Relaxed structures: NbSe2

The amount of W in NbSe2 was varied, by putting it in place of one Nb atom (site 1 of 2) in cells of 48 and 12 atoms. In each cell the atoms and the lattice relaxed.

NbSe2 (P63/mmc), relaxed in r2SCAN+rVV10 (our DFT code):
{"group": "P6_3/mmc", "cell": {"a": 3.477, "c": 25.104}, "sites": [["Nb", "2a", 0, 0, 0], ["Nb", "2b", 0, 0, 0.25], ["Se", "4f", "1/3", "2/3", 0.0658], ["Se", "4f", "1/3", "2/3", 0.6841]]}

NbSe2 (P63/mmc), relaxed in optB88-vdW (CP2K):
{"group": "P6_3/mmc", "cell": {"a": 3.507, "c": 25.409}, "sites": [["Nb", "2a", 0, 0, 0], ["Nb", "2b", 0, 0, 0.25], ["Se", "4f", "1/3", "2/3", 0.0658], ["Se", "4f", "1/3", "2/3", 0.684]]}

W substituting for Nb (site 1 of 2) in NbSe2 (P63/mmc), 6.25% W, relaxed in rVV10 (our DFT code):
{"group": "P-3m1", "cell": {"a": 7.016, "c": 25.256}, "sites": [["Nb", "1b", 0, 0, 0.5], ["Nb", "2c", 0, 0, 0.2498], ["Nb", "3e", 0, 0.5, 0], ["Nb", "3f", 0, 0.5, 0.5], ["Nb", "6i", 0.0003, 0.5001, 0.2497], ["Se", "2d", "1/3", "2/3", 0.1827], ["Se", "2d", "1/3", "2/3", 0.3166], ["Se", "2d", "1/3", "2/3", 0.5669], ["Se", "2d", "1/3", "2/3", 0.9329], ["Se", "6i", 0.1644, 0.3288, 0.0662], ["Se", "6i", 0.1665, 0.3331, 0.8171], ["Se", "6i", "1/6", "1/3", 0.4331], ["Se", "6i", 0.1668, 0.3335, 0.6834], ["W", "1a", 0, 0, 0]]}

W substituting for Nb (site 1 of 2) in NbSe2 (P63/mmc), 25% W, relaxed in r2SCAN+rVV10 (our DFT code):
12
Lattice="3.4443 0 0 -1.7222 2.9829 0 0 0 25.0996" pbc="T T T"
W 0 0 0
Se 0 1.989 1.609
Se 1.722 0.994 4.576
Nb 0 0 6.245
Se 1.722 0.994 7.907
Se 0 1.989 10.883
Nb 0 0 12.55
Se 1.722 0.994 14.216
Se 0 1.989 17.193
Nb 0 0 18.855
Se 0 1.989 20.524
Se 1.722 0.994 23.49

W substituting for Nb (site 1 of 2) in NbSe2 (P63/mmc), 25% W, relaxed in rVV10 (our DFT code):
12
Lattice="3.4884 0 0 -1.7442 3.021 0 0 0 25.2381" pbc="T T T"
W 0 0 0
Se 0 2.014 1.646
Se 1.744 1.007 4.58
Nb 0 0 6.28
Se 1.744 1.007 7.972
Se 0 2.014 10.92
Nb 0 0 12.619
Se 1.744 1.007 14.318
Se 0 2.014 17.266
Nb 0 0 18.958
Se 0 2.014 20.658
Se 1.744 1.007 23.592

W substituting for Nb (site 1 of 2) in NbSe2 (P63/mmc), 25% W, relaxed in LDA (GPAW):
12
Lattice="3.3729 0 0 -1.6864 2.921 0 0 0 24.0435" pbc="T T T"
W 0 0 0
Se 0 1.947 1.623
Se 1.686 0.974 4.326
Nb 0 0 5.992
Se 1.686 0.974 7.649
Se 0 1.947 10.349
Nb 0 0 12.022
Se 1.686 0.974 13.695
Se 0 1.947 16.394
Nb 0 0 18.052
Se 0 1.947 19.718
Se 1.686 0.974 22.42

W substituting for Nb (site 1 of 2) in NbSe2 (P63/mmc), 25% W, relaxed in optB88-vdW (CP2K):
12
Lattice="3.4791 0 0 -1.7395 3.0129 0 0 0 25.4148" pbc="T T T"
W 0 0 0
Se 0 2.009 1.63
Se 1.74 1.004 4.639
Nb 0 0 6.328
Se 1.74 1.004 8.009
Se 0 2.009 11.024
Nb 0 0 12.707
Se 1.74 1.004 14.391
Se 0 2.009 17.405
Nb 0 0 19.087
Se 0 2.009 20.776
Se 1.74 1.004 23.785
